Relaxed structures: In4NAs2Sb

In In4NAs2Sb, a fraction x of the Sb atoms was replaced by Bi. Every composition used one cell of 16 atoms with 2 of these sites, and the atoms and the lattice relaxed.

In4NAs2Sb (Cm), relaxed in r2SCAN (VASP):
{"group": "Cm", "cell": {"a": 7.251, "b": 4.181, "c": 14.014, "beta": 90.0}, "sites": [["As", "2a", 0.1669, 0.5, 0.2028], ["As", "2a", 0.4998, 0.5, 0.9457], ["In", "2a", 0.0001, 0, 0.2736], ["In", "2a", 0.1666, 0.5, 0.4599], ["In", "2a", 0.1666, 0.5, 0.0153], ["In", "2a", 0.4997, 0.5, 0.7592], ["N", "2a", 0.0002, 0, 0.4284], ["Sb", "2a", 0.1666, 0.5, 0.6661]]}

In4NAs2Sb (Cm), relaxed in PBEsol (VASP):
{"group": "Cm", "cell": {"a": 7.182, "b": 4.157, "c": 14.025, "beta": 90.02}, "sites": [["As", "2a", 0.3339, 0, 0.2028], ["As", "2a", 0.4992, 0.5, 0.9457], ["In", "2a", 0.0002, 0, 0.2745], ["In", "2a", 0.333, 0, 0.0162], ["In", "2a", 0.3334, 0, 0.4581], ["In", "2a", 0.4994, 0.5, 0.7601], ["N", "2a", 0.0004, 0, 0.4289], ["Sb", "2a", 0.3338, 0, 0.6646]]}

In8N2As4BiSb (Cm), relaxed in PBEsol (VASP):
{"group": "Cm", "cell": {"a": 29.194, "b": 4.15, "c": 7.197, "beta": 104.17}, "sites": [["As", "2a", 0.1006, 0, 0.7656], ["As", "2a", 0.1022, 0.5, 0.2693], ["As", "2a", 0.4738, 0.5, 0.9762], ["As", "2a", 0.4741, 0, 0.4725], ["Bi", "2a", 0.331, 0.5, 0.5013], ["In", "2a", 0.008, 0, 0.6758], ["In", "2a", 0.0097, 0.5, 0.1758], ["In", "2a", 0.1366, 0, 0.133], ["In", "2a", 0.1372, 0.5, 0.639], ["In", "2a", 0.2257, 0.5, 0.3894], ["In", "2a", 0.2286, 0, 0.8949], ["In", "2a", 0.3818, 0.5, 0.8902], ["In", "2a", 0.3824, 0, 0.378], ["N", "2a", 0.2132, 0, 0.2098], ["N", "2a", 0.2138, 0.5, 0.7144], ["Sb", "2a", 0.3323, 0, 0.9991]]}

In4NAs2Bi (Cm), relaxed in r2SCAN (VASP):
{"group": "Cm", "cell": {"a": 7.236, "b": 4.192, "c": 14.285, "beta": 90.07}, "sites": [["As", "2a", 0.3342, 0, 0.2025], ["As", "2a", 0.499, 0.5, 0.9502], ["Bi", "2a", 0.333, 0, 0.6637], ["In", "2a", 0.0005, 0, 0.2722], ["In", "2a", 0.333, 0, 0.0184], ["In", "2a", 0.334, 0, 0.4522], ["In", "2a", 0.4985, 0.5, 0.7673], ["N", "2a", 0.0009, 0, 0.4246]]}

In4NAs2Bi (Cm), relaxed in PBEsol (VASP):
{"group": "Cm", "cell": {"a": 7.188, "b": 4.156, "c": 14.299, "beta": 90.08}, "sites": [["As", "2a", 0.3338, 0, 0.2025], ["As", "2a", 0.4991, 0.5, 0.9503], ["Bi", "2a", 0.3326, 0, 0.6623], ["In", "2a", 0.0005, 0, 0.273], ["In", "2a", 0.3327, 0, 0.0194], ["In", "2a", 0.3344, 0, 0.4503], ["In", "2a", 0.4992, 0.5, 0.7684], ["N", "2a", 0.001, 0, 0.4249]]}
